Relaxed structures: YSc2Al6

In YSc2Al6, every Sc atom was replaced by Ti, Zr or Hf. Each began in the structure of YSc2Al6, and the atoms and the lattice relaxed within its symmetry.

YSc2Al6 (P6/mmm), relaxed in LDA (GPAW):
{"group": "P6/mmm", "cell": {"a": 7.662, "c": 3.245}, "sites": [["Al", "6k", 0, 0.3363, 0.5], ["Sc", "2c", "1/3", "2/3", 0], ["Y", "1a", 0, 0, 0]]}

YSc2Al6 (P6/mmm), relaxed in r2SCAN+SOC (our DFT code):
{"group": "P6/mmm", "cell": {"a": 7.749, "c": 3.326}, "sites": [["Al", "6k", 0, 0.3364, 0.5], ["Sc", "2c", "1/3", "2/3", 0], ["Y", "1a", 0, 0, 0]]}

YSc2Al6 (P6/mmm), relaxed in MS-B86bl (VASP):
{"group": "P6/mmm", "cell": {"a": 7.797, "c": 3.35}, "sites": [["Al", "6k", 0, 0.3361, 0.5], ["Sc", "2c", "1/3", "2/3", 0], ["Y", "1a", 0, 0, 0]]}

YSc2Al6 (P6/mmm), relaxed in HSE06 (our DFT code):
{"group": "P6/mmm", "cell": {"a": 7.743, "c": 3.332}, "sites": [["Al", "6k", 0, 0.3362, 0.5], ["Sc", "2c", "1/3", "2/3", 0], ["Y", "1a", 0, 0, 0]]}

YSc2Al6 (P6/mmm), relaxed in HISS (our DFT code):
{"group": "P6/mmm", "cell": {"a": 7.727, "c": 3.329}, "sites": [["Al", "6k", 0, 0.3362, 0.5], ["Sc", "2c", "1/3", "2/3", 0], ["Y", "1a", 0, 0, 0]]}

YTi2Al6 (P6/mmm), unstable to distortion according to a learned potential, relaxed in PBEsol (our DFT code):
{"group": "P6/mmm", "cell": {"a": 7.635, "c": 3.083}, "sites": [["Al", "6k", 0, 0.3387, 0.5], ["Ti", "2c", "1/3", "2/3", 0], ["Y", "1a", 0, 0, 0]]}

YTi2Al6 (P6/mmm), unstable to distortion according to a learned potential, relaxed in LDA (GPAW):
{"group": "P6/mmm", "cell": {"a": 7.564, "c": 3.058}, "sites": [["Al", "6k", 0, 0.3389, 0.5], ["Ti", "2c", "1/3", "2/3", 0], ["Y", "1a", 0, 0, 0]]}

YTi2Al6 (P6/mmm), unstable to distortion according to a learned potential, relaxed in r2SCAN+SOC (our DFT code):
{"group": "P6/mmm", "cell": {"a": 7.658, "c": 3.104}, "sites": [["Al", "6k", 0, 0.339, 0.5], ["Ti", "2c", "1/3", "2/3", 0], ["Y", "1a", 0, 0, 0]]}

YTi2Al6 (P6/mmm), unstable to distortion according to a learned potential, relaxed in MS-B86bl (VASP):
{"group": "P6/mmm", "cell": {"a": 7.702, "c": 3.122}, "sites": [["Al", "6k", 0, 0.3389, 0.5], ["Ti", "2c", "1/3", "2/3", 0], ["Y", "1a", 0, 0, 0]]}

YTi2Al6 (P6/mmm), unstable to distortion according to a learned potential, relaxed in HSE06 (our DFT code):
{"group": "P6/mmm", "cell": {"a": 7.643, "c": 3.101}, "sites": [["Al", "6k", 0, 0.339, 0.5], ["Ti", "2c", "1/3", "2/3", 0], ["Y", "1a", 0, 0, 0]]}

YTi2Al6 (P6/mmm), unstable to distortion according to a learned potential, relaxed in HISS (our DFT code):
{"group": "P6/mmm", "cell": {"a": 7.622, "c": 3.088}, "sites": [["Al", "6k", 0, 0.3392, 0.5], ["Ti", "2c", "1/3", "2/3", 0], ["Y", "1a", 0, 0, 0]]}

YZr2Al6 (P6/mmm), unstable to distortion according to a learned potential, relaxed in PBEsol (our DFT code):
{"group": "P6/mmm", "cell": {"a": 7.705, "c": 3.233}, "sites": [["Al", "6k", 0, 0.3359, 0.5], ["Y", "1a", 0, 0, 0], ["Zr", "2c", "1/3", "2/3", 0]]}

YZr2Al6 (P6/mmm), unstable to distortion according to a learned potential, relaxed in LDA (GPAW):
{"group": "P6/mmm", "cell": {"a": 7.632, "c": 3.213}, "sites": [["Al", "6k", 0, 0.336, 0.5], ["Y", "1a", 0, 0, 0], ["Zr", "2c", "1/3", "2/3", 0]]}

YZr2Al6 (P6/mmm), unstable to distortion according to a learned potential, relaxed in r2SCAN+SOC (our DFT code):
{"group": "P6/mmm", "cell": {"a": 7.728, "c": 3.271}, "sites": [["Al", "6k", 0, 0.336, 0.5], ["Y", "1a", 0, 0, 0], ["Zr", "2c", "1/3", "2/3", 0]]}

YZr2Al6 (P6/mmm), unstable to distortion according to a learned potential, relaxed in MS-B86bl (VASP):
{"group": "P6/mmm", "cell": {"a": 7.765, "c": 3.276}, "sites": [["Al", "6k", 0, 0.3361, 0.5], ["Y", "1a", 0, 0, 0], ["Zr", "2c", "1/3", "2/3", 0]]}

YZr2Al6 (P6/mmm), unstable to distortion according to a learned potential, relaxed in HSE06 (our DFT code):
{"group": "P6/mmm", "cell": {"a": 7.719, "c": 3.266}, "sites": [["Al", "6k", 0, 0.336, 0.5], ["Y", "1a", 0, 0, 0], ["Zr", "2c", "1/3", "2/3", 0]]}

YZr2Al6 (P6/mmm), unstable to distortion according to a learned potential, relaxed in HISS (our DFT code):
{"group": "P6/mmm", "cell": {"a": 7.702, "c": 3.263}, "sites": [["Al", "6k", 0, 0.336, 0.5], ["Y", "1a", 0, 0, 0], ["Zr", "2c", "1/3", "2/3", 0]]}

YHf2Al6 (P6/mmm), unstable to distortion according to a learned potential, relaxed in PBEsol (our DFT code):
{"group": "P6/mmm", "cell": {"a": 7.709, "c": 3.178}, "sites": [["Al", "6k", 0, 0.3366, 0.5], ["Hf", "2c", "1/3", "2/3", 0], ["Y", "1a", 0, 0, 0]]}

YHf2Al6 (P6/mmm), unstable to distortion according to a learned potential, relaxed in LDA (GPAW):
{"group": "P6/mmm", "cell": {"a": 7.638, "c": 3.156}, "sites": [["Al", "6k", 0, 0.3366, 0.5], ["Hf", "2c", "1/3", "2/3", 0], ["Y", "1a", 0, 0, 0]]}

YHf2Al6 (P6/mmm), unstable to distortion according to a learned potential, relaxed in r2SCAN+SOC (our DFT code):
{"group": "P6/mmm", "cell": {"a": 7.725, "c": 3.204}, "sites": [["Al", "6k", 0, 0.3369, 0.5], ["Hf", "2c", "1/3", "2/3", 0], ["Y", "1a", 0, 0, 0]]}

YHf2Al6 (P6/mmm), unstable to distortion according to a learned potential, relaxed in MS-B86bl (VASP):
{"group": "P6/mmm", "cell": {"a": 7.767, "c": 3.207}, "sites": [["Al", "6k", 0, 0.3369, 0.5], ["Hf", "2c", "1/3", "2/3", 0], ["Y", "1a", 0, 0, 0]]}

YHf2Al6 (P6/mmm), unstable to distortion according to a learned potential, relaxed in HSE06 (our DFT code):
{"group": "P6/mmm", "cell": {"a": 7.728, "c": 3.215}, "sites": [["Al", "6k", 0, 0.3366, 0.5], ["Hf", "2c", "1/3", "2/3", 0], ["Y", "1a", 0, 0, 0]]}

YHf2Al6 (P6/mmm), unstable to distortion according to a learned potential, relaxed in HISS (our DFT code):
{"group": "P6/mmm", "cell": {"a": 7.709, "c": 3.209}, "sites": [["Al", "6k", 0, 0.3366, 0.5], ["Hf", "2c", "1/3", "2/3", 0], ["Y", "1a", 0, 0, 0]]}

YTi2Al6 (P6/mmm), held on the lattice of YSc2Al6, relaxed in r2SCAN (our DFT code):
{"group": "P6/mmm", "cell": {"a": 7.748, "c": 3.327}, "sites": [["Al", "6k", 0, 0.3385, 0.5], ["Ti", "2c", "1/3", "2/3", 0], ["Y", "1a", 0, 0, 0]]}

YTi2Al6 (P6/mmm), held on the lattice of YSc2Al6, relaxed in PBEsol (our DFT code):
{"group": "P6/mmm", "cell": {"a": 7.729, "c": 3.282}, "sites": [["Al", "6k", 0, 0.3383, 0.5], ["Ti", "2c", "1/3", "2/3", 0], ["Y", "1a", 0, 0, 0]]}

YTi2Al6 (P6/mmm), held on the lattice of YSc2Al6, relaxed in LDA (GPAW):
{"group": "P6/mmm", "cell": {"a": 7.662, "c": 3.245}, "sites": [["Al", "6k", 0, 0.3385, 0.5], ["Ti", "2c", "1/3", "2/3", 0], ["Y", "1a", 0, 0, 0]]}

YTi2Al6 (P6/mmm), held on the lattice of YSc2Al6, relaxed in r2SCAN+SOC (our DFT code):
{"group": "P6/mmm", "cell": {"a": 7.749, "c": 3.326}, "sites": [["Al", "6k", 0, 0.3385, 0.5], ["Ti", "2c", "1/3", "2/3", 0], ["Y", "1a", 0, 0, 0]]}

YTi2Al6 (P6/mmm), held on the lattice of YSc2Al6, relaxed in MS-B86bl (VASP):
{"group": "P6/mmm", "cell": {"a": 7.797, "c": 3.35}, "sites": [["Al", "6k", 0, 0.3384, 0.5], ["Ti", "2c", "1/3", "2/3", 0], ["Y", "1a", 0, 0, 0]]}

YTi2Al6 (P6/mmm), held on the lattice of YSc2Al6, relaxed in HSE06 (our DFT code):
{"group": "P6/mmm", "cell": {"a": 7.743, "c": 3.332}, "sites": [["Al", "6k", 0, 0.3385, 0.5], ["Ti", "2c", "1/3", "2/3", 0], ["Y", "1a", 0, 0, 0]]}

YTi2Al6 (P6/mmm), held on the lattice of YSc2Al6, relaxed in HISS (our DFT code):
{"group": "P6/mmm", "cell": {"a": 7.727, "c": 3.329}, "sites": [["Al", "6k", 0, 0.3387, 0.5], ["Ti", "2c", "1/3", "2/3", 0], ["Y", "1a", 0, 0, 0]]}
